Relaxed structures: CdO

One point defect at a time was put into CdO: O vacancy; Cd vacancy. The perfect cell has 24 atoms. Its lattice was held, and the atoms relaxed.

A neutral O vacancy in CdO (I4/m), 24-atom cell, relaxed in r2SCAN:
23
Lattice="-4.5332 -4.5332 -5.6396 -4.5332 4.5332 -5.6396 4.5332 -4.5332 -5.6396" pbc="T T T"
Cd -5.585 -1.891 -13.198
O -3.443 -1.825 -13.155
O -1.973 -5.67 -13.094
Cd -1.951 -3.498 -13.138
Cd -0.925 -6.207 -11.279
O -1.173 -2.552 -11.279
O -6.445 -1.147 -11.279
Cd -2.719 -0.831 -11.279
O -1.973 -5.67 -9.464
Cd -1.951 -3.498 -9.42
Cd -5.585 -1.891 -9.36
O -3.443 -1.825 -9.404
O -2.686 1.114 -7.574
O -1.061 -2.713 -7.523
Cd -2.487 -1.006 -7.535
Cd 1.1 -2.894 -7.297
Cd -1.928 -3.551 -5.64
O -3.356 -1.837 -5.64
Cd -3.565 1.904 -5.64
Cd 1.1 -2.894 -3.982
O -1.061 -2.713 -3.756
Cd -2.487 -1.006 -3.744
O -2.686 1.114 -3.705

A neutral O vacancy in CdO (I4/m), 24-atom cell, relaxed in PBEsol:
23
Lattice="-4.5163 -4.5163 -5.6153 -4.5163 4.5163 -5.6153 4.5163 -4.5163 -5.6153" pbc="T T T"
Cd -1.937 -3.488 -13.079
Cd -5.558 -1.892 -13.145
O -3.425 -1.818 -13.097
O -1.966 -5.653 -13.038
Cd -0.914 -6.18 -11.231
O -1.174 -2.528 -11.231
O -6.417 -1.155 -11.231
Cd -2.731 -0.822 -11.231
O -1.966 -5.653 -9.423
Cd -1.937 -3.488 -9.382
O -3.425 -1.818 -9.364
Cd -5.558 -1.892 -9.316
O -1.062 -2.7 -7.489
Cd -2.479 -0.997 -7.501
O -2.679 1.116 -7.549
Cd 1.092 -2.882 -7.254
Cd -1.913 -3.549 -5.615
O -3.337 -1.839 -5.615
Cd -3.559 1.901 -5.615
Cd 1.092 -2.882 -3.977
O -1.062 -2.7 -3.741
Cd -2.479 -0.997 -3.73
O -2.679 1.116 -3.681

A neutral Cd vacancy in CdO (I4/m), 24-atom cell, spin-polarized, relaxed in r2SCAN:
23
Lattice="-4.5332 -4.5332 -5.6396 -4.5332 4.5332 -5.6396 4.5332 -4.5332 -5.6396" pbc="T T T"
O -2.009 -5.654 -13.164
Cd -5.559 -1.825 -13.2
O -3.437 -1.789 -13.168
Cd -2.061 -3.549 -13.136
Cd -1.027 -6.286 -11.279
O -1.152 -2.744 -11.279
O -6.558 -1.357 -11.279
Cd -2.512 -1.013 -11.279
O -2.009 -5.654 -9.394
Cd -2.061 -3.549 -9.422
Cd -5.559 -1.825 -9.358
O -3.437 -1.789 -9.39
O -1.049 -2.647 -7.711
O -2.504 1.061 -7.587
Cd 1.017 -2.774 -7.484
Cd -2.456 -1.088 -7.471
O 2.038 -3.423 -5.64
O -3.604 -0.946 -5.64
Cd -3.553 1.436 -5.64
Cd 1.017 -2.774 -3.795
Cd -2.457 -1.088 -3.808
O -2.504 1.061 -3.692
O -1.049 -2.647 -3.568

A neutral Cd vacancy in CdO (I4/m), 24-atom cell, spin-polarized, relaxed in PBEsol:
23
Lattice="-4.5163 -4.5163 -5.6153 -4.5163 4.5163 -5.6153 4.5163 -4.5163 -5.6153" pbc="T T T"
O -1.94 -5.649 -13.115
Cd -1.978 -3.544 -13.089
Cd -5.551 -1.865 -13.101
O -3.427 -1.83 -13.108
Cd -0.997 -6.287 -11.231
O -1.14 -2.712 -11.231
O -6.488 -1.422 -11.231
Cd -2.537 -1.014 -11.231
Cd -1.978 -3.544 -9.372
Cd -5.551 -1.865 -9.36
O -3.427 -1.83 -9.353
O -1.94 -5.649 -9.346
O -1.061 -2.589 -7.666
O -2.556 1.047 -7.609
Cd -2.491 -1.074 -7.46
Cd 0.988 -2.714 -7.423
O 2.024 -3.404 -5.615
O -3.595 -0.894 -5.615
Cd -3.52 1.496 -5.615
Cd 0.988 -2.714 -3.808
Cd -2.491 -1.074 -3.77
O -1.061 -2.589 -3.565
O -2.556 1.047 -3.622
